Relaxed structures: Zn2SnO4

Films of Zn2SnO4 with (010) faces were cut to different thicknesses. Each has the bulk's composition, and bare surfaces. Indices refer to the conventional cell of the ordered crystal (Pbam). The in-plane lattice was held at the bulk's, and all atoms relaxed.

Zn2SnO4 (Pbam), relaxed in r2SCAN (VASP):
{"group": "Pbam", "cell": {"a": 5.198, "b": 9.592, "c": 3.259}, "sites": [["O", "4g", 0.1919, 0.374, 0], ["O", "4h", 0.1476, 0.1192, 0.5], ["Sn", "2a", 0, 0, 0], ["Zn", "4h", 0.0141, 0.3245, 0.5]]}

The (010) surface of Zn2SnO4 (Pbam), 4.9 Å film, relaxed in r2SCAN (VASP):
7
Lattice="3.2591 0 0 0 5.1979 0 0 0 16.4006" pbc="T T F"
O 0 3.839 6.649
Zn 1.63 2.892 6.784
O 1.63 1.083 7.411
Sn 0 0 8.2
O 1.63 4.115 8.99
Zn 1.63 2.306 9.617
O 0 1.359 9.752

The (010) surface of Zn2SnO4 (Pbam), 4.9 Å film, relaxed in PBE (VASP):
7
Lattice="3.3092 0 0 0 5.2559 0 0 0 16.4006" pbc="T T F"
O 0 3.886 6.617
Zn 1.655 2.937 6.769
O 1.655 1.099 7.404
Sn 0 0 8.2
O 1.655 4.157 8.996
Zn 1.655 2.319 9.631
O 0 1.37 9.783

The (010) surface of Zn2SnO4 (Pbam), 9.7 Å film, relaxed in r2SCAN (VASP):
14
Lattice="3.2591 0 0 0 5.1979 0 0 0 21.2694" pbc="T T F"
Zn 1.63 2.712 6.924
O 0 3.634 6.918
O 1.63 0.845 7.181
Sn 0 0.028 8.182
O 1.63 4.345 9.288
O 0 1.536 9.541
Zn 1.63 2.494 10.025
Zn 1.63 5.093 11.244
O 0 4.135 11.728
O 1.63 1.747 11.981
Sn 0 2.627 13.087
O 1.63 3.443 14.088
Zn 1.63 0.113 14.345
O 0 1.035 14.351

The (010) surface of Zn2SnO4 (Pbam), 9.7 Å film, relaxed in PBE (VASP):
14
Lattice="3.3092 0 0 0 5.2559 0 0 0 21.2694" pbc="T T F"
Zn 1.655 2.74 6.871
O 0 3.672 6.86
O 1.655 0.846 7.121
Sn 0 0.028 8.145
O 1.655 4.403 9.279
O 0 1.569 9.502
Zn 1.655 2.509 10
Zn 1.655 5.137 11.27
O 0 4.197 11.767
O 1.655 1.775 11.99
Sn 0 2.656 13.124
O 1.655 3.474 14.148
Zn 1.655 0.112 14.398
O 0 1.044 14.41

The (010) surface of Zn2SnO4 (Pbam), 14.6 Å film, relaxed in r2SCAN (VASP):
21
Lattice="3.2591 0 0 0 5.1979 0 0 0 26.1383" pbc="T T F"
Zn 1.63 2.731 6.943
O 0 3.656 6.961
O 1.63 0.861 7.185
Sn 0 0.065 8.206
O 1.63 4.415 9.343
O 0 1.612 9.514
Zn 1.63 2.54 10.005
Zn 1.63 5.114 11.328
O 0 4.171 11.809
O 1.63 1.803 11.951
Sn 0 2.599 13.069
O 1.63 3.395 14.187
O 0 1.027 14.33
Zn 1.63 0.084 14.81
Zn 1.63 2.658 16.133
O 0 3.586 16.624
O 1.63 0.783 16.795
Sn 0 5.133 17.932
O 1.63 4.337 18.954
O 0 1.542 19.177
Zn 1.63 2.467 19.195

The (010) surface of Zn2SnO4 (Pbam), 14.6 Å film, relaxed in PBE (VASP):
21
Lattice="3.3092 0 0 0 5.2559 0 0 0 26.1383" pbc="T T F"
Zn 1.655 2.751 6.867
O 0 3.686 6.872
O 1.655 0.856 7.1
Sn 0 0.055 8.141
O 1.655 4.458 9.301
O 0 1.625 9.456
Zn 1.655 2.549 9.951
Zn 1.655 5.158 11.318
O 0 4.224 11.806
O 1.655 1.826 11.929
Sn 0 2.628 13.069
O 1.655 3.43 14.21
O 0 1.032 14.332
Zn 1.655 0.097 14.82
Zn 1.655 2.707 16.187
O 0 3.63 16.682
O 1.655 0.798 16.838
Sn 0 5.201 17.998
O 1.655 4.4 19.038
O 0 1.57 19.266
Zn 1.655 2.504 19.271
